Relaxed structures: ZnWO4

In ZnWO4, every O atom was replaced by S or Se. Each began in the structure of ZnWO4, and the atoms and the lattice relaxed within its symmetry.

ZnWO4 (P2/c), relaxed in PBEsol (VASP):
{"group": "P2/c", "cell": {"a": 4.671, "b": 5.717, "c": 4.927, "beta": 90.61}, "sites": [["O", "4g", 0.242, 0.1237, 0.0975], ["O", "4g", 0.2828, 0.3941, 0.5663], ["W", "2f", 0.5, 0.3202, 0.25], ["Zn", "2e", 0, 0.1759, 0.75]]}

ZnWO4 (P2/c), relaxed in N12 (VASP):
{"group": "P2/c", "cell": {"a": 4.664, "b": 5.715, "c": 4.901, "beta": 90.54}, "sites": [["O", "4g", 0.2434, 0.1251, 0.0976], ["O", "4g", 0.2849, 0.3935, 0.5645], ["W", "2f", 0.5, 0.318, 0.25], ["Zn", "2e", 0, 0.1792, 0.75]]}

ZnWO4 (P2/c), relaxed in r2SCAN (GPAW):
{"group": "P2/c", "cell": {"a": 4.671, "b": 5.729, "c": 4.907, "beta": 90.64}, "sites": [["O", "4g", 0.2443, 0.1241, 0.0963], ["O", "4g", 0.2829, 0.394, 0.563], ["W", "2f", 0.5, 0.3163, 0.25], ["Zn", "2e", 0, 0.1818, 0.75]]}

ZnWS4 (P2/c), relaxed in r2SCAN (GPAW):
{"group": "P2/c", "cell": {"a": 5.637, "b": 8.042, "c": 5.747, "beta": 97.32}, "sites": [["S", "4g", 0.2409, 0.1501, 0.0638], ["S", "4g", 0.2748, 0.4191, 0.5432], ["W", "2f", 0.5, 0.3259, 0.25], ["Zn", "2e", 0, 0.2816, 0.75]]}
